Relaxed structures: RhO2

One point defect at a time was put into RhO2: O vacancy; Rh vacancy; H interstitial. The perfect cell has 24 atoms. Its lattice was held, and the atoms relaxed.

A neutral O vacancy in RhO2 (P42/mnm), 24-atom cell, relaxed in r2SCAN (VASP):
{"group": "Imm2", "cell": {"a": 6.348, "b": 12.366, "c": 6.348}, "sites": [["O", "2a", 0, 0, 0.6856], ["O", "2b", 0, 0.5, 0.3068], ["O", "2b", 0, 0.5, 0.6929], ["O", "4d", 0, 0.2496, 0.3061], ["O", "4d", 0, 0.25, 0.6931], ["O", "8e", 0.193, 0.1248, 0.0078], ["O", "8e", 0.1948, 0.3764, 0.9945], ["Rh", "2a", 0, 0, 0.0103], ["Rh", "2b", 0, 0.5, 0.9982], ["Rh", "4d", 0, 0.1212, 0.4964], ["Rh", "4d", 0, 0.2503, 0.9993], ["Rh", "4d", 0, 0.3745, 0.5001]]}

A neutral O vacancy in RhO2 (P42/mnm), 24-atom cell, relaxed in PBE (VASP):
{"group": "Imm2", "cell": {"a": 6.404, "b": 12.439, "c": 6.404}, "sites": [["O", "2a", 0, 0, 0.6841], ["O", "2b", 0, 0.5, 0.3068], ["O", "2b", 0, 0.5, 0.6929], ["O", "4d", 0, 0.2497, 0.3064], ["O", "4d", 0, 0.2506, 0.6937], ["O", "8e", 0.1927, 0.1246, 0.0082], ["O", "8e", 0.1949, 0.3765, 0.9941], ["Rh", "2a", 0, 0, 0.0082], ["Rh", "2b", 0, 0.5, 0.9982], ["Rh", "4d", 0, 0.1214, 0.4969], ["Rh", "4d", 0, 0.2505, 0.9995], ["Rh", "4d", 0, 0.3746, 0.5004]]}

A neutral Rh vacancy in RhO2 (P42/mnm), 24-atom cell, relaxed in r2SCAN (VASP):
{"group": "Immm", "cell": {"a": 6.348, "b": 6.348, "c": 12.366}, "sites": [["O", "4g", 0, 0.3092, 0], ["O", "4h", 0, 0.3074, 0.5], ["O", "8l", 0, 0.3073, 0.2466], ["O", "8m", 0.1927, 0, 0.3742], ["O", "8m", 0.2044, 0, 0.1319], ["Rh", "2c", 0, 0, 0.5], ["Rh", "4i", 0, 0, 0.2448], ["Rh", "4j", 0, 0.5, 0.1189], ["Rh", "4j", 0, 0.5, 0.3723]]}

A neutral Rh vacancy in RhO2 (P42/mnm), 24-atom cell, relaxed in PBE (VASP):
{"group": "Immm", "cell": {"a": 6.404, "b": 6.404, "c": 12.439}, "sites": [["O", "4g", 0, 0.3101, 0], ["O", "4h", 0, 0.3073, 0.5], ["O", "8l", 0, 0.3072, 0.2465], ["O", "8m", 0.1926, 0, 0.3744], ["O", "8m", 0.2043, 0, 0.1318], ["Rh", "2c", 0, 0, 0.5], ["Rh", "4i", 0, 0, 0.2449], ["Rh", "4j", 0, 0.5, 0.1189], ["Rh", "4j", 0, 0.5, 0.372]]}

A neutral H interstitial in RhO2 (P42/mnm), 24-atom cell, relaxed in r2SCAN (VASP):
25
Lattice="-4.4885 4.4885 0 -4.4885 -4.4885 0 4.4885 0 6.1831" pbc="T T T"
O -5.84 -1.345 0
O -1.46 -1.12 0
H -2.082 -0.342 0
Rh -4.45 -0.007 0
Rh -8.798 0.073 0
O -2.934 1.252 0
O -7.415 1.37 0
O -5.228 0.93 1.547
O -0.706 0.94 1.543
Rh -2.155 2.246 1.544
O -3.57 3.584 1.536
Rh -2.172 -2.236 1.581
O -3.605 -0.916 1.555
O -2.968 -3.171 3.108
O -1.341 -1.322 3.096
Rh -4.407 0.006 3.096
Rh 0.082 0.006 3.088
O -2.968 1.317 3.075
O -1.341 3.166 3.087
O -0.706 -3.549 4.641
Rh -2.155 -2.243 4.639
O -3.57 -0.905 4.647
O 0.883 -0.916 4.628
O -0.74 0.93 4.636
Rh -2.172 2.252 4.602

A neutral H interstitial in RhO2 (P42/mnm), 24-atom cell, relaxed in PBE (VASP):
25
Lattice="-4.5281 4.5281 0 -4.5281 -4.5281 0 4.5281 0 6.2197" pbc="T T T"
O -5.89 -1.362 0
O -1.476 -1.127 0
H -2.104 -0.336 0
Rh -4.49 -0.009 0
Rh -8.877 0.076 0
O -2.943 1.244 0
O -7.483 1.384 0
O -3.604 3.614 1.542
Rh -2.192 -2.255 1.59
O -3.637 -0.922 1.566
O -5.273 0.941 1.555
O -0.714 0.946 1.553
Rh -2.174 2.265 1.553
O -2.994 -3.198 3.126
O -1.352 -1.334 3.115
Rh -4.446 0.008 3.114
Rh 0.082 0.008 3.106
O -2.994 1.33 3.093
O -1.352 3.194 3.105
Rh -2.192 2.274 4.63
O -0.714 -3.582 4.666
Rh -2.174 -2.263 4.667
O -3.604 -0.914 4.677
O 0.891 -0.922 4.654
O -0.745 0.941 4.665
